Computed properties of Ga6SeTe8 (P3m1)

Ga6SeTe8 was built from Sb6SeTe8 (P3m1; itself made from Sb2Te3 by substitution) by replacing Sb by Ga.

The geometry is from r2SCAN+rVV10 (VASP, 450 eV cutoff) under symmetry constraints. Values from rev-vdW-DF2 (VASP) follow a separate relaxation.

Computing times, on virtual CPUs of a shared Intel Xeon server
Method | k-points | One run
r2SCAN+rVV10 (VASP) | 9×9×1 | 5.2 min on 16 CPUs
rev-vdW-DF2 (VASP) | 9×9×1 | 4.2 min on 8 CPUs
HSE06 (VASP) | 5×5×1 | 22 min on 16 CPUs
One run is the wall time to compute the 15-atom cell from scratch, at fixed geometry with those k-points, plus any analysis of its bands, orbitals and charges, which differs between methods.

A machine-learned potential finds that this structure, once disturbed, distorts and gains at least 6 meV per atom. The density of states is a broadened average over interpolated bands, and can be 20% or more from the value at the Fermi level itself.

The crystal is trigonal (P3m1). Its primitive cell in extended XYZ format, in Å:
15
Lattice="4.0029 0 0 -2.0014 3.4666 0 0 0 28.3221" pbc="T T T"
Se 0 0 6.257
Ga 0 0 17.022
Ga 0 0 11.161
Ga 2.001 1.156 26.548
Ga 2.001 1.156 20.75
Ga 0 2.311 7.422
Ga 0 2.311 1.978
Te 0 0 22.166
Te 0 0 0.08
Te 2.001 1.156 3.369
Te 2.001 1.156 15.612
Te 2.001 1.156 9.299
Te 0 2.311 12.572
Te 0 2.311 25.128
Te 0 2.311 18.893

Formation energy (eV/atom): r2SCAN+rVV10 gives −0.235, rev-vdW-DF2 gives −0.192
Volume per atom (Å³): r2SCAN+rVV10 gives 26.20, rev-vdW-DF2 gives 26.14
Density of states within 0.4 eV of E_F (states/eV per atom): r2SCAN+rVV10 gives 0.40, rev-vdW-DF2 gives 0.46

It has no band gap in r2SCAN+rVV10, and the states at the Fermi level are mainly Te p.